Relaxed structures: Cu2AlGaO4

Biaxial strain was applied to Cu2AlGaO4 in the (001) plane. Positive strain is tensile. Indices refer to the conventional cell of the ordered crystal (Imm2). On the hexagonal axes of the simpler crystal in which Ga and Al aren't told apart, (001) is of the type {10-10}. The atoms and the rest of the lattice relaxed, so that the only stress is the imposed one.

Cu2AlGaO4 (Imm2), -1% biaxial strain in the (001) plane, relaxed in r2SCAN (VASP):
{"group": "Imm2", "cell": {"a": 2.877, "b": 22.545, "c": 5.083}, "sites": [["Al", "4d", 0, 0.125, 0.0001], ["Cu", "2a", 0, 0, 0.6741], ["Cu", "2b", 0, 0.5, 0.6592], ["Cu", "4d", 0, 0.2503, 0.3336], ["Ga", "4d", 0, 0.375, 0.9997], ["O", "4d", 0, 0.0816, 0.6777], ["O", "4d", 0, 0.1686, 0.322], ["O", "4d", 0, 0.332, 0.3436], ["O", "4d", 0, 0.4181, 0.6566]]}

Cu2AlGaO4 (Imm2), -1% biaxial strain in the (001) plane, relaxed in PBEsol (VASP):
{"group": "Imm2", "cell": {"a": 2.881, "b": 22.483, "c": 5.091}, "sites": [["Al", "4d", 0, 0.375, 0.0002], ["Cu", "2a", 0, 0, 0.6584], ["Cu", "2b", 0, 0.5, 0.6743], ["Cu", "4d", 0, 0.2496, 0.3336], ["Ga", "4d", 0, 0.125, 0.9998], ["O", "4d", 0, 0.0817, 0.6569], ["O", "4d", 0, 0.1682, 0.3435], ["O", "4d", 0, 0.3312, 0.3224], ["O", "4d", 0, 0.4186, 0.6774]]}

Cu2AlGaO4 (Imm2), -0.5% biaxial strain in the (001) plane, relaxed in r2SCAN (VASP):
{"group": "Imm2", "cell": {"a": 2.892, "b": 22.658, "c": 5.066}, "sites": [["Al", "4d", 0, 0.375, 0.0001], ["Cu", "2a", 0, 0, 0.6592], ["Cu", "2b", 0, 0.5, 0.6743], ["Cu", "4d", 0, 0.2497, 0.3334], ["Ga", "4d", 0, 0.125, 0.9997], ["O", "4d", 0, 0.0819, 0.6566], ["O", "4d", 0, 0.168, 0.3436], ["O", "4d", 0, 0.3314, 0.3222], ["O", "4d", 0, 0.4184, 0.6775]]}

Cu2AlGaO4 (Imm2), -0.5% biaxial strain in the (001) plane, relaxed in PBEsol (VASP):
{"group": "Imm2", "cell": {"a": 2.896, "b": 22.596, "c": 5.073}, "sites": [["Al", "4d", 0, 0.125, 0.0002], ["Cu", "2a", 0, 0, 0.6744], ["Cu", "2b", 0, 0.5, 0.6586], ["Cu", "4d", 0, 0.2504, 0.3334], ["Ga", "4d", 0, 0.375, 0.9998], ["O", "4d", 0, 0.0814, 0.6772], ["O", "4d", 0, 0.1688, 0.3226], ["O", "4d", 0, 0.3318, 0.3435], ["O", "4d", 0, 0.4184, 0.6569]]}

Cu2AlGaO4 (Imm2), +0.5% biaxial strain in the (001) plane, relaxed in r2SCAN (VASP):
{"group": "Imm2", "cell": {"a": 2.921, "b": 22.886, "c": 5.033}, "sites": [["Al", "4d", 0, 0.1251, 0], ["Cu", "2a", 0, 0, 0.6746], ["Cu", "2b", 0, 0.5, 0.6599], ["Cu", "4d", 0, 0.2503, 0.3332], ["Ga", "4d", 0, 0.375, 0.9997], ["O", "4d", 0, 0.0815, 0.6772], ["O", "4d", 0, 0.1686, 0.3225], ["O", "4d", 0, 0.332, 0.3434], ["O", "4d", 0, 0.4181, 0.6566]]}

Cu2AlGaO4 (Imm2), +0.5% biaxial strain in the (001) plane, relaxed in PBEsol (VASP):
{"group": "Imm2", "cell": {"a": 2.925, "b": 22.823, "c": 5.038}, "sites": [["Al", "4d", 0, 0.125, 0.9998], ["Cu", "2a", 0, 0, 0.3254], ["Cu", "2b", 0, 0.5, 0.3409], ["Cu", "4d", 0, 0.2504, 0.667], ["Ga", "4d", 0, 0.375, 0.0002], ["O", "4d", 0, 0.0813, 0.3232], ["O", "4d", 0, 0.1689, 0.6769], ["O", "4d", 0, 0.3317, 0.6566], ["O", "4d", 0, 0.4184, 0.3432]]}

Cu2AlGaO4 (Imm2), +1% biaxial strain in the (001) plane, relaxed in r2SCAN (VASP):
{"group": "Imm2", "cell": {"a": 2.935, "b": 23.0, "c": 5.017}, "sites": [["Al", "4d", 0, 0.3749, 0.0001], ["Cu", "2a", 0, 0, 0.66], ["Cu", "2b", 0, 0.5, 0.6748], ["Cu", "4d", 0, 0.2497, 0.3329], ["Ga", "4d", 0, 0.125, 0.9997], ["O", "4d", 0, 0.0819, 0.6567], ["O", "4d", 0, 0.1681, 0.3433], ["O", "4d", 0, 0.3314, 0.3227], ["O", "4d", 0, 0.4185, 0.6771]]}

Cu2AlGaO4 (Imm2), +1% biaxial strain in the (001) plane, relaxed in PBEsol (VASP):
{"group": "Imm2", "cell": {"a": 2.939, "b": 22.937, "c": 5.021}, "sites": [["Al", "4d", 0, 0.125, 0.0002], ["Cu", "2a", 0, 0, 0.6748], ["Cu", "2b", 0, 0.5, 0.6594], ["Cu", "4d", 0, 0.2504, 0.3328], ["Ga", "4d", 0, 0.375, 0.9998], ["O", "4d", 0, 0.0812, 0.6767], ["O", "4d", 0, 0.1689, 0.3233], ["O", "4d", 0, 0.3317, 0.3434], ["O", "4d", 0, 0.4184, 0.6568]]}

Cu2AlGaO4 (Imm2), +1% biaxial strain in the (001) plane, other dimensions held, relaxed in r2SCAN (VASP):
{"group": "Imm2", "cell": {"a": 2.935, "b": 23.0, "c": 5.049}, "sites": [["Al", "4d", 0, 0.3749, 0], ["Cu", "2a", 0, 0, 0.6598], ["Cu", "2b", 0, 0.5, 0.675], ["Cu", "4d", 0, 0.2497, 0.3332], ["Ga", "4d", 0, 0.125, 0.9997], ["O", "4d", 0, 0.0819, 0.6567], ["O", "4d", 0, 0.168, 0.3432], ["O", "4d", 0, 0.3314, 0.3226], ["O", "4d", 0, 0.4184, 0.6772]]}

Cu2AlGaO4 (Imm2), +1% biaxial strain in the (001) plane, other dimensions held, relaxed in PBEsol (VASP):
{"group": "Imm2", "cell": {"a": 2.939, "b": 22.937, "c": 5.055}, "sites": [["Al", "4d", 0, 0.1251, 0.0002], ["Cu", "2a", 0, 0, 0.6755], ["Cu", "2b", 0, 0.5, 0.6585], ["Cu", "4d", 0, 0.2503, 0.3329], ["Ga", "4d", 0, 0.375, 0.9998], ["O", "4d", 0, 0.0813, 0.6769], ["O", "4d", 0, 0.1688, 0.3231], ["O", "4d", 0, 0.3317, 0.3433], ["O", "4d", 0, 0.4184, 0.6568]]}
